Ir2AuSi2 (I4/mmm)

The starting structure is a calculated one from the Alexandria database (agm002945762).

How was it computed?
r2SCAN: meta-GGA DFT (our DFT code), gave the structure
PBEsol: plane-wave DFT (our DFT code), relaxed for itself
PET-OMAD-S: machine-learned potential, relaxed for itself

Computing times, on virtual CPUs of a shared AMD EPYC server
Method | k-points | One run
r2SCAN (our DFT code) | 10×10×10 | 32 s on 1 CPU
r2SCAN (VASP) | 10×10×10 | not given
PBEsol (our DFT code) | 10×10×10 | 19 s on 1 CPU
r2SCAN+SOC (our DFT code) | 10×10×10 | 70 s on 1 CPU
HSE06 (our DFT code) | 10×10×10 | 46 s on 8 CPUs
HISS+SOC (our DFT code) | 10×10×10 | 3 min on 16 CPUs
PET-OMAD-S | n/a | under 1 s on 1 CPU
One run is the wall time to compute the 5-atom cell from scratch, at fixed geometry with those k-points, plus any analysis of its bands, orbitals and charges, which differs between methods.

The density of states is a broadened average over interpolated bands, and can be 20% or more from the value at the Fermi level itself.

Where are the atoms?
The crystal is tetragonal (I4/mmm). Its primitive cell in extended XYZ format, in Å:
5
Lattice="0 -3.6634 0 -3.6634 0 0 1.8317 -1.8317 -5.7051" pbc="T T T"
Si -1.832 -3.663 -2.853
Si 0 -1.832 -2.853
Ir -1.832 -1.832 -1.364
Ir 0 -3.663 -4.341
Au 0 0 0

What is known of its stability?
At 0 K, PBEsol finds no imaginary vibration at the zone centre.

What does the calculation predict?
Property | r2SCAN | PBEsol | PET-OMAD-S
Formation energy (eV/atom) | −0.512 | −0.487 | −0.456
Volume per atom (Å³) | 15.31 | 15.09 | 15.02
Bulk modulus (GPa) | n/a | 208 | 204
Density of states at E_F (states/eV per atom) | 0.17 | 0.19 | n/a
Shear modulus (GPa) | n/a | 74 | 78
Debye temperature from elasticity (K) | n/a | 312 | 318
Highest phonon at Γ (cm⁻¹) | n/a | 457 | 473

It has no band gap in r2SCAN. It has none in HSE06 or HISS+SOC either.